Relaxed structures: Fe3Co4Ni5

One point defect at a time was put into Fe3Co4Ni5: Fe vacancy (next to 6 Co and 6 Ni); Co-on-Ni antisite (site 3 of 3). The perfect cell has 48 atoms. Its lattice was held, and the atoms relaxed.

Fe3Co4Ni5 (P-4m2), spin-polarized, relaxed in PBEsol:
{"group": "P-4m2", "cell": {"a": 3.485, "c": 10.446}, "sites": [["Co", "2f", 0.5, 0.5, 0.3318], ["Co", "2g", 0, 0.5, 0.167], ["Fe", "1a", 0, 0, 0], ["Fe", "2e", 0, 0, 0.332], ["Ni", "1b", 0.5, 0.5, 0], ["Ni", "2g", 0, 0.5, 0.5003], ["Ni", "2g", 0, 0.5, 0.8347]]}

A neutral Fe vacancy (next to 6 Co and 6 Ni) in Fe3Co4Ni5 (P-4m2), 48-atom cell, spin-polarized, relaxed in PBEsol:
{"group": "Imm2", "cell": {"a": 6.971, "b": 6.971, "c": 20.892}, "sites": [["Co", "4c", 0.2461, 0.5, 0.0849], ["Co", "4c", 0.2494, 0.5, 0.5843], ["Co", "4d", 0, 0.2498, 0.4165], ["Co", "4d", 0, 0.25, 0.9164], ["Co", "8e", 0.2446, 0.2559, 0.1657], ["Co", "8e", 0.2499, 0.2499, 0.3337], ["Fe", "2a", 0, 0, 0.0013], ["Fe", "2a", 0, 0, 0.166], ["Fe", "2a", 0, 0, 0.3325], ["Fe", "2a", 0, 0, 0.5014], ["Fe", "2a", 0, 0, 0.6665], ["Fe", "2a", 0, 0, 0.8325], ["Fe", "2b", 0, 0.5, 0.0002], ["Fe", "2b", 0, 0.5, 0.3334], ["Fe", "2b", 0, 0.5, 0.5001], ["Fe", "2b", 0, 0.5, 0.6663], ["Fe", "2b", 0, 0.5, 0.8341], ["Ni", "4c", 0.248, 0.5, 0.2493], ["Ni", "4c", 0.2494, 0, 0.9173], ["Ni", "4c", 0.2494, 0, 0.4173], ["Ni", "4c", 0.2497, 0.5, 0.7495], ["Ni", "4d", 0, 0.2492, 0.5836], ["Ni", "4d", 0, 0.2506, 0.749], ["Ni", "4d", 0, 0.2524, 0.0834], ["Ni", "4d", 0, 0.2525, 0.2488], ["Ni", "8e", 0.2498, 0.2503, 0.5003]]}

A neutral Co-on-Ni antisite (site 3 of 3) in Fe3Co4Ni5 (P-4m2), 48-atom cell, spin-polarized, relaxed in PBEsol:
48
Lattice="0 6.9709 0 -6.9709 0 0 3.4855 3.4855 10.4459" pbc="T T T"
Fe 0 0 0
Ni -5.227 1.743 0
Ni -1.744 1.743 0
Fe 0 3.486 0
Co -3.485 1.743 1.741
Co 0 1.743 1.743
Ni -5.228 3.483 1.728
Ni -1.743 3.483 1.728
Co -3.485 5.228 1.743
Co 0 5.228 1.749
Ni -5.228 6.973 1.728
Ni -1.743 6.973 1.728
Co -5.235 1.743 3.476
Co -1.736 1.743 3.476
Fe -3.485 3.485 3.467
Fe 0 3.477 3.478
Co -5.23 5.228 3.464
Co -1.741 5.228 3.464
Fe -3.485 6.971 3.467
Fe 0 6.979 3.478
Ni -5.22 3.495 5.22
Ni -1.751 3.495 5.22
Ni -3.485 5.228 5.225
Ni 0 5.228 5.227
Ni -5.22 6.962 5.22
Ni -1.751 6.962 5.22
Ni -3.485 8.714 5.229
Co 0 8.714 5.233
Fe -3.485 3.488 6.978
Fe 0 3.486 6.97
Co -1.744 5.228 6.981
Co 1.744 5.228 6.981
Fe -3.485 6.969 6.978
Fe 0 6.971 6.97
Co -1.739 8.714 6.973
Co 1.739 8.714 6.973
Co -1.743 3.487 8.7
Co 1.743 3.487 8.7
Ni -3.485 5.228 8.721
Ni 0 5.228 8.717
Co -1.743 6.97 8.7
Co 1.743 6.97 8.7
Ni -3.485 8.714 8.716
Ni 0 8.714 8.714
Fe 0 3.485 10.444
Fe 0 6.972 10.444
Ni -1.743 8.714 10.444
Ni 1.743 8.714 10.444
